Relaxed structures: MoSeTe

Sheets with different numbers of (0001) layers were taken from layered MoSeTe, stacked as in the bulk. Indices refer to the conventional cell of the ordered crystal (R3m). Each sheet stands free in vacuum, and its atoms and in-plane lattice relaxed.

MoSeTe (R3m), relaxed in LDA (CP2K):
{"group": "R3m", "cell": {"a": 3.397, "c": 19.937}, "sites": [["Mo", "3a", 0, 0, 0.3377], ["Se", "3a", 0, 0, 0.7509], ["Te", "3a", 0, 0, 0.5778]]}

A sheet of MoSeTe (R3m), 1 layer, relaxed in PBE+D3(BJ) (VASP):
3
Lattice="3.3925 0 0 -1.6962 2.938 0 0 0 16.4876" pbc="T T F"
Se 0 1.959 6.494
Mo 1.696 0.979 8.118
Te 0 1.959 9.992

A sheet of MoSeTe (R3m), 1 layer, relaxed in LDA (CP2K):
3
Lattice="3.3845 0 0 -1.6922 2.931 0 0 0 16.4876" pbc="T T F"
Se 0 1.954 6.515
Mo 1.692 0.977 8.115
Te 0 1.954 9.973

A sheet of MoSeTe (R3m), 2 layers, relaxed in PBE+D3(BJ) (VASP):
6
Lattice="3.3927 0 0 -1.6964 2.9382 0 0 0 23.0593" pbc="T T F"
Se 0 1.959 6.462
Mo 1.696 0.979 8.086
Te 0 1.959 9.957
Se 0 0 13.1
Mo 0 1.959 14.723
Te 0 0 16.594

A sheet of MoSeTe (R3m), 2 layers, relaxed in LDA (CP2K):
6
Lattice="3.3898 0 0 -1.6949 2.9356 0 0 0 23.0593" pbc="T T F"
Se 0 1.957 6.456
Mo 1.695 0.979 8.055
Te 0 1.957 9.911
Se 0 0 13.149
Mo 0 1.957 14.749
Te 0 0 16.603

A sheet of MoSeTe (R3m), 4 layers, relaxed in PBE+D3(BJ) (VASP):
12
Lattice="3.3951 0 0 -1.6975 2.9402 0 0 0 36.2028" pbc="T T F"
Se 0 1.96 6.47
Mo 1.698 0.98 8.093
Te 0 1.96 9.96
Se 0 0 13.054
Mo 0 1.96 14.673
Te 0 0 16.54
Se 1.698 0.98 19.646
Mo 0 0 21.267
Te 1.698 0.98 23.134
Se 0 1.96 26.251
Mo 1.698 0.98 27.873
Te 0 1.96 29.745
